Relaxed structures: AgSn2

In AgSn2, every Ag atom was replaced by Cu or Au. Each began in the structure of AgSn2, and the atoms and the lattice relaxed within its symmetry.

AgSn2 (C2/m), relaxed in PBEsol (our DFT code):
{"group": "C2/m", "cell": {"a": 5.636, "b": 9.785, "c": 5.729, "beta": 119.34}, "sites": [["Ag", "4g", 0, 0.252, 0], ["Sn", "4h", 0, 0.1572, 0.5], ["Sn", "4i", 0.1576, 0.5, 0.8101]]}

AgSn2 (C2/m), relaxed in r2SCAN (our DFT code):
{"group": "C2/m", "cell": {"a": 5.69, "b": 9.883, "c": 5.786, "beta": 119.07}, "sites": [["Ag", "4g", 0, 0.2579, 0], ["Sn", "4h", 0, 0.1574, 0.5], ["Sn", "4i", 0.1655, 0.5, 0.809]]}

AgSn2 (C2/m), relaxed in mBEEF (VASP):
{"group": "C2/m", "cell": {"a": 5.626, "b": 9.838, "c": 5.734, "beta": 118.59}, "sites": [["Ag", "4g", 0, 0.2598, 0], ["Sn", "4h", 0, 0.1569, 0.5], ["Sn", "4i", 0.1678, 0.5, 0.808]]}

AgSn2 (C2/m), relaxed in HSE06 (our DFT code):
{"group": "C2/m", "cell": {"a": 5.885, "b": 9.822, "c": 5.614, "beta": 118.26}, "sites": [["Ag", "4g", 0, 0.2489, 0], ["Sn", "4h", 0, 0.3425, 0.5], ["Sn", "4i", 0.1611, 0, 0.8133]]}

AgSn2 (C2/m), relaxed in LDA (SIESTA):
{"group": "C2/m", "cell": {"a": 5.666, "b": 9.74, "c": 5.666, "beta": 119.68}, "sites": [["Ag", "4g", 0, 0.2507, 0], ["Sn", "4h", 0, 0.3424, 0.5], ["Sn", "4i", 0.1561, 0, 0.8132]]}

CuSn2 (C2/m), relaxed in PBEsol (our DFT code):
{"group": "C2/m", "cell": {"a": 5.386, "b": 9.452, "c": 5.464, "beta": 118.89}, "sites": [["Cu", "4g", 0, 0.2504, 0], ["Sn", "4h", 0, 0.3368, 0.5], ["Sn", "4i", 0.1631, 0, 0.8251]]}

CuSn2 (C2/m), relaxed in r2SCAN (our DFT code):
{"group": "C2/m", "cell": {"a": 5.436, "b": 9.523, "c": 5.501, "beta": 118.92}, "sites": [["Cu", "4g", 0, 0.2504, 0], ["Sn", "4h", 0, 0.3362, 0.5], ["Sn", "4i", 0.1639, 0, 0.8264]]}

CuSn2 (C2/m), relaxed in mBEEF (VASP):
{"group": "C2/m", "cell": {"a": 5.386, "b": 9.458, "c": 5.485, "beta": 118.86}, "sites": [["Cu", "4g", 0, 0.2511, 0], ["Sn", "4h", 0, 0.3369, 0.5], ["Sn", "4i", 0.1625, 0, 0.8244]]}

CuSn2 (C2/m), relaxed in HSE06 (our DFT code):
{"group": "C2/m", "cell": {"a": 5.657, "b": 9.397, "c": 5.42, "beta": 118.41}, "sites": [["Cu", "4g", 0, 0.2502, 0], ["Sn", "4h", 0, 0.3345, 0.5], ["Sn", "4i", 0.1668, 0, 0.8283]]}

CuSn2 (C2/m), relaxed in LDA (SIESTA):
{"group": "C2/m", "cell": {"a": 5.359, "b": 9.418, "c": 5.43, "beta": 118.94}, "sites": [["Cu", "4g", 0, 0.2503, 0], ["Sn", "4h", 0, 0.3366, 0.5], ["Sn", "4i", 0.1635, 0, 0.826]]}

AuSn2 (C2/m), relaxed in PBEsol (our DFT code):
{"group": "C2/m", "cell": {"a": 5.508, "b": 10.734, "c": 5.217, "beta": 115.49}, "sites": [["Au", "4g", 0, 0.2927, 0], ["Sn", "4h", 0, 0.158, 0.5], ["Sn", "4i", 0.1937, 0.5, 0.8114]]}

AuSn2 (C2/m), relaxed in mBEEF (VASP) (doubtful: it relaxed to a cell whose proportions differ from the given one's by over 8%):
{"group": "C2/m", "cell": {"a": 5.312, "b": 11.336, "c": 5.038, "beta": 112.39}, "sites": [["Au", "4g", 0, 0.3062, 0], ["Sn", "4h", 0, 0.168, 0.5], ["Sn", "4i", 0.2025, 0.5, 0.8012]]}

AuSn2 (C2/m), relaxed in HSE06 (our DFT code):
{"group": "C2/m", "cell": {"a": 5.469, "b": 10.933, "c": 5.352, "beta": 116.77}, "sites": [["Au", "4g", 0, 0.2938, 0], ["Sn", "4h", 0, 0.1575, 0.5], ["Sn", "4i", 0.1902, 0.5, 0.8122]]}

CuSn2 (C2/m), held on the lattice of AgSn2, relaxed in PBEsol (our DFT code):
{"group": "C2/m", "cell": {"a": 5.636, "b": 9.784, "c": 5.729, "beta": 119.35}, "sites": [["Cu", "4g", 0, 0.2512, 0], ["Sn", "4h", 0, 0.1661, 0.5], ["Sn", "4i", 0.1662, 0.5, 0.8314]]}

CuSn2 (C2/m), held on the lattice of AgSn2, relaxed in mBEEF (VASP):
{"group": "C2/m", "cell": {"a": 5.625, "b": 9.843, "c": 5.731, "beta": 118.56}, "sites": [["Cu", "4g", 0, 0.2653, 0], ["Sn", "4h", 0, 0.1661, 0.5], ["Sn", "4i", 0.1721, 0.5, 0.8306]]}

CuSn2 (C2/m), held on the lattice of AgSn2, relaxed in HSE06 (our DFT code):
{"group": "C2/m", "cell": {"a": 5.885, "b": 9.817, "c": 5.618, "beta": 118.29}, "sites": [["Cu", "4g", 0, 0.2507, 0], ["Sn", "4h", 0, 0.3325, 0.5], ["Sn", "4i", 0.1697, 0, 0.8326]]}

CuSn2 (C2/m), held on the lattice of AgSn2, relaxed in LDA (SIESTA):
{"group": "C2/m", "cell": {"a": 5.666, "b": 9.74, "c": 5.666, "beta": 119.68}, "sites": [["Cu", "4g", 0, 0.2499, 0], ["Sn", "4h", 0, 0.3327, 0.5], ["Sn", "4i", 0.1676, 0, 0.8343]]}
